Relaxed structures: KCa2BiO5

In KCa2BiO5, every K atom was replaced by Na or Cs. Each began in the structure of KCa2BiO5, and the atoms and the lattice relaxed within its symmetry.

NaCa2BiO5 (Immm), unstable to distortion according to a learned potential, relaxed in PBEsol (Quantum ESPRESSO):
{"group": "Immm", "cell": {"a": 4.141, "b": 5.901, "c": 11.128}, "sites": [["Bi", "2c", 0, 0, 0.5], ["Ca", "4j", 0, 0.5, 0.2211], ["Na", "2a", 0, 0, 0], ["O", "2d", 0, 0.5, 0], ["O", "8l", 0, 0.2325, 0.3587]]}

NaCa2BiO5 (Immm), unstable to distortion according to a learned potential, relaxed in r2SCAN (our DFT code):
{"group": "Immm", "cell": {"a": 4.121, "b": 5.915, "c": 11.17}, "sites": [["Bi", "2c", 0, 0, 0.5], ["Ca", "4j", 0, 0.5, 0.2212], ["Na", "2a", 0, 0, 0], ["O", "2d", 0, 0.5, 0], ["O", "8l", 0, 0.2318, 0.3604]]}

CsCa2BiO5 (Immm), relaxed in PBEsol (Quantum ESPRESSO):
{"group": "Immm", "cell": {"a": 4.245, "b": 6.192, "c": 10.932}, "sites": [["Bi", "2c", 0, 0, 0.5], ["Ca", "4j", 0, 0.5, 0.2235], ["Cs", "2a", 0, 0, 0], ["O", "2d", 0, 0.5, 0], ["O", "8l", 0, 0.2201, 0.3539]]}

CsCa2BiO5 (Immm), relaxed in r2SCAN (our DFT code):
{"group": "Immm", "cell": {"a": 4.243, "b": 6.247, "c": 10.946}, "sites": [["Bi", "2c", 0, 0, 0.5], ["Ca", "4j", 0, 0.5, 0.2238], ["Cs", "2a", 0, 0, 0], ["O", "2d", 0, 0.5, 0], ["O", "8l", 0, 0.2178, 0.3551]]}
